Trigonal SrFe2S6 from first principles

This crystal was derived from SrOs2O6 (P-31m) by replacing Os by Fe, then replacing O by S.

Method
The geometry is from PBEsol (GPAW, 800 eV cutoff) under symmetry constraints. Single-point runs followed with the hybrid HSE06 (VASP) and mTASK (VASP). Values from r2SCAN (VASP) follow a separate relaxation.

Computing times, on virtual CPUs of a shared Intel Xeon server
Method | k-points | One run
PBEsol (GPAW) | 6×6×5 | 99 s on 6 CPUs
r2SCAN (VASP) | 6×6×5 | not given
mTASK (VASP) | 6×6×5 | not given
MN12-SX (VASP) | 3×3×3 | not given
HSE06 (VASP) | 6×6×6 | not given
PBEsol+DMFT (w2dynamics) | 6×6×6 | not given
One run is the wall time to compute the 9-atom cell from scratch, at fixed geometry with those k-points, plus any analysis of its bands, orbitals and charges, which differs between methods. HSE06 (VASP) takes its exact exchange from every second k-point along each axis. DMFT's k-points and times are for primitive cells, which can have fewer atoms, and one run covers its bands and all the iterations of its loop.

A machine-learned potential finds that this structure, once disturbed, distorts and gains at least 46 meV per atom. The relaxed crystal lies within 0.1 Å of the higher symmetry P6/mmm. In a test of crystals so near a higher symmetry, about one in twenty had stopped over 1 meV per atom short of its minimum. The properties listed below are for a state with no moment on Fe. The formation energy's elemental references include the S8 molecule. HSE06 tends to make a metal's bands too wide and its moments too large, so a GGA is often nearer to measurement. mTASK is a more strongly nonlocal form of the meta-GGA TASK, made for the gaps of low-dimensional materials. The density of states is a broadened average over interpolated bands, and can be 20% or more from the value at the Fermi level itself. A review of the runs doubts the formation energy from r2SCAN (VASP) and HSE06 (VASP), as a missing or small moment may come from starting with too little spin, or none.

Structure
The crystal is trigonal (P-31m). Its primitive cell in extended XYZ format, in Å:
9
Lattice="5.8164 0 0 -2.9082 5.0372 0 0 0 6.1721" pbc="T T T"
S 2.877 0 1.676
S 2.94 0 4.496
S -1.438 2.491 1.676
S -1.47 2.546 4.496
S 1.47 2.546 1.676
S 1.438 2.491 4.496
Sr 0 0 0
Fe 0 3.358 3.086
Fe 2.908 1.679 3.086

Properties
Formation energy (eV/atom): PBEsol gives −0.604, r2SCAN gives −0.505
Volume per atom (Å³): PBEsol gives 20.09, r2SCAN gives 20.81
Density of states at E_F (states/eV per atom): PBEsol gives 0.45, HSE06 gives 0.26, r2SCAN gives 0.67, mTASK gives 0.33

It has no band gap in PBEsol, and the states at the Fermi level are mainly Fe d and S p. It has none in HSE06 either. Dynamical mean-field theory (PBEsol+DMFT in w2dynamics; U = 7.2 eV and J = 0.82 eV on Fe d; a static U of 3 eV on S p) describes the paramagnet at 600 K. Such results depend on U and J, and some true Mott insulators stay metals. The paramagnet is a Fermi liquid. It has a mass enhancement of 1.3 and no large unscreened d moment.